Relaxed structures: Si2GeO6

Biaxial strain was applied to Si2GeO6 in the (100) plane. Positive strain is tensile. Indices refer to the conventional cell of the ordered crystal (C222). On the hexagonal axes of the simpler crystal in which Ge and Si aren't told apart, (100) is of the type {11-20}. The atoms and the rest of the lattice relaxed, so that the only stress is the imposed one.

Si2GeO6 (C222), -3% biaxial strain in the (100) plane, relaxed in PBEsol (GPAW) (doubtful):
{"group": "C222", "cell": {"a": 5.329, "b": 8.811, "c": 5.524}, "sites": [["Ge", "2c", 0, 0.5, 0.5], ["O", "4g", 0, 0.2187, 0], ["O", "8l", 0.2153, 0.4009, 0.6767], ["Si", "4k", 0.25, 0.25, 0.841]]}

Si2GeO6 (C222), -1.5% biaxial strain in the (100) plane, relaxed in PBEsol (GPAW) (doubtful):
{"group": "C222", "cell": {"a": 5.25, "b": 8.947, "c": 5.61}, "sites": [["Ge", "2c", 0, 0.5, 0.5], ["O", "4g", 0, 0.2183, 0], ["O", "8l", 0.2134, 0.3984, 0.6748], ["Si", "4k", 0.25, 0.25, 0.8381]]}

Si2GeO6 (C222), +1.5% biaxial strain in the (100) plane, relaxed in PBEsol (GPAW) (doubtful):
{"group": "C222", "cell": {"a": 5.095, "b": 9.219, "c": 5.78}, "sites": [["Ge", "2b", 0, 0.5, 0], ["O", "4h", 0, 0.2163, 0.5], ["O", "8l", 0.2079, 0.3941, 0.173], ["Si", "4k", 0.25, 0.25, 0.3339]]}

Si2GeO6 (C222), +3% biaxial strain in the (100) plane, relaxed in PBEsol (GPAW) (doubtful):
{"group": "C222", "cell": {"a": 5.019, "b": 9.356, "c": 5.866}, "sites": [["Ge", "2b", 0, 0.5, 0], ["O", "4h", 0, 0.2148, 0.5], ["O", "8l", 0.2044, 0.3921, 0.1727], ["Si", "4k", 0.25, 0.25, 0.3323]]}

Si2GeO6 (C222), +3% biaxial strain in the (100) plane, other dimensions held, relaxed in PBEsol (GPAW) (doubtful):
{"group": "C222", "cell": {"a": 5.172, "b": 9.356, "c": 5.866}, "sites": [["Ge", "2b", 0, 0.5, 0], ["O", "4h", 0, 0.2181, 0.5], ["O", "8l", 0.1997, 0.3918, 0.1739], ["Si", "4k", 0.25, 0.25, 0.3351]]}
